Relaxed structures: NaTaO3

One point defect at a time was put into NaTaO3: O vacancy (site 3 of 3); Ta-on-Na antisite (4-fold site). The perfect cell has 40 atoms. Its lattice was held, and the atoms relaxed.

NaTaO3 (Cmcm), relaxed in r2SCAN (VASP):
{"group": "Cmcm", "cell": {"a": 7.723, "b": 7.807, "c": 7.823}, "sites": [["Na", "4c", 0, 0.0051, 0.75], ["Na", "4c", 0, 0.4886, 0.25], ["O", "8e", 0.2055, 0, 0], ["O", "8f", 0, 0.2924, 0.5404], ["O", "8g", 0.2086, 0.2568, 0.25], ["Ta", "8d", 0.25, 0.25, 0]]}

A neutral O vacancy (site 3 of 3) in NaTaO3 (Cmcm), 40-atom cell, spin-polarized, relaxed in r2SCAN (VASP):
39
Lattice="7.7232 0 0 0 -7.8066 0 -3.8616 -3.9033 -7.8227" pbc="T T T"
O -1.646 -7.791 -7.706
Ta -1.902 -5.837 -7.73
O 3.89 -6.16 -7.622
O 2.221 -3.908 -7.595
O 0.001 -10.051 -7.482
O -2.251 -9.906 -5.871
O 2.223 -9.493 -5.861
Na 0.043 -7.886 -5.907
Na 3.973 -7.876 -5.917
O 1.61 -6.002 -5.863
O -1.638 -5.589 -5.873
Na 0.112 -3.973 -5.817
Na 3.905 -3.983 -5.827
O 3.862 -6.148 -4.252
O -1.641 -7.811 -4.139
O 0.028 -2.257 -4.112
Ta 1.959 -9.74 -4.004
O 2.216 -3.888 -4.028
Ta 1.926 -5.869 -3.896
Ta 5.777 -5.87 -3.88
Ta 5.788 -1.955 -3.9
O 5.501 -3.915 -3.71
O 3.851 -9.487 -3.551
O 1.641 -7.833 -3.648
O -0.001 -5.581 -3.599
Na -0.099 -7.704 -1.956
Na 3.737 -7.739 -1.956
O 5.515 -6.131 -1.956
O 2.304 -5.738 -1.956
Na -0.129 -3.833 -1.956
Na 3.816 -3.845 -1.956
O 6.115 -1.792 -1.956
O 3.851 -1.68 -0.361
O 1.641 -7.833 -0.263
O -0.001 -5.581 -0.312
O 5.501 -3.915 -0.201
Ta 1.926 -5.869 -0.015
Ta 5.777 -5.87 -0.032
Ta 5.788 -1.955 -0.011

A neutral O vacancy (site 3 of 3) in NaTaO3 (Cmcm), 40-atom cell, spin-polarized, relaxed in PBEsol (VASP):
39
Lattice="7.7381 0 0 0 -7.8186 0 -3.8691 -3.9093 -7.8276" pbc="T T T"
O -1.681 -7.803 -7.723
Ta -1.908 -5.848 -7.727
O 3.898 -6.136 -7.645
O 2.191 -3.914 -7.618
O 0.001 -10.037 -7.496
O -2.235 -9.912 -5.874
O 2.233 -9.53 -5.868
Na 0.033 -7.882 -5.894
Na 3.966 -7.872 -5.919
O 1.634 -6.003 -5.867
O -1.636 -5.621 -5.874
Na 0.097 -3.962 -5.822
Na 3.903 -3.973 -5.848
O 3.87 -6.128 -4.246
O -1.678 -7.823 -4.124
O 0.029 -2.227 -4.097
Ta 1.961 -9.757 -4.014
O 2.188 -3.893 -4.018
Ta 1.93 -5.877 -3.899
Ta 5.787 -5.878 -3.882
Ta 5.793 -1.958 -3.902
O 1.673 -7.845 -3.669
O 5.539 -3.92 -3.732
O 3.856 -9.531 -3.562
O -0.002 -5.619 -3.616
Na 3.762 -7.767 -1.957
Na -0.081 -7.74 -1.957
O 5.531 -6.113 -1.957
O 2.291 -5.752 -1.957
Na -0.106 -3.855 -1.957
Na 3.842 -3.851 -1.957
O 6.102 -1.808 -1.957
O 3.856 -1.713 -0.352
O -0.002 -5.619 -0.298
O 1.673 -7.845 -0.245
O 5.539 -3.92 -0.182
Ta 1.93 -5.877 -0.015
Ta 5.787 -5.878 -0.032
Ta 5.793 -1.958 -0.012

A neutral Ta-on-Na antisite (4-fold site) in NaTaO3 (Cmcm), 40-atom cell, spin-polarized, relaxed in r2SCAN (VASP):
{"group": "Imm2", "cell": {"a": 7.723, "b": 15.645, "c": 7.807}, "sites": [["Na", "2a", 0, 0, 0.0032], ["Na", "2b", 0, 0.5, 0.4811], ["Na", "2b", 0, 0.5, 0.994], ["Na", "4d", 0, 0.2483, 0.0015], ["Na", "4d", 0, 0.2492, 0.5126], ["O", "4c", 0.1932, 0, 0.2804], ["O", "4c", 0.206, 0.5, 0.2497], ["O", "4d", 0, 0.0944, 0.6742], ["O", "4d", 0, 0.1378, 0.3109], ["O", "4d", 0, 0.3556, 0.2999], ["O", "4d", 0, 0.3988, 0.7035], ["O", "8e", 0.1931, 0.3706, 0.0005], ["O", "8e", 0.1998, 0.1221, 0.9998], ["O", "8e", 0.2075, 0.2497, 0.7422], ["Ta", "2a", 0, 0, 0.4795], ["Ta", "8e", 0.2449, 0.3756, 0.2492], ["Ta", "8e", 0.246, 0.3729, 0.7523]]}

A neutral Ta-on-Na antisite (4-fold site) in NaTaO3 (Cmcm), 40-atom cell, spin-polarized, relaxed in PBEsol (VASP):
{"group": "Imm2", "cell": {"a": 7.738, "b": 15.655, "c": 7.819}, "sites": [["Na", "2a", 0, 0, 0.0028], ["Na", "2b", 0, 0.5, 0.4828], ["Na", "2b", 0, 0.5, 0.9949], ["Na", "4d", 0, 0.2484, 0.0028], ["Na", "4d", 0, 0.2489, 0.5117], ["O", "4c", 0.193, 0, 0.287], ["O", "4c", 0.2065, 0.5, 0.2502], ["O", "4d", 0, 0.092, 0.6664], ["O", "4d", 0, 0.1365, 0.31], ["O", "4d", 0, 0.3564, 0.2971], ["O", "4d", 0, 0.3979, 0.7055], ["O", "8e", 0.1953, 0.3708, 0.0009], ["O", "8e", 0.2009, 0.1214, 0.0001], ["O", "8e", 0.2084, 0.2493, 0.743], ["Ta", "2a", 0, 0, 0.472], ["Ta", "8e", 0.2451, 0.3761, 0.2494], ["Ta", "8e", 0.2457, 0.3723, 0.7531]]}
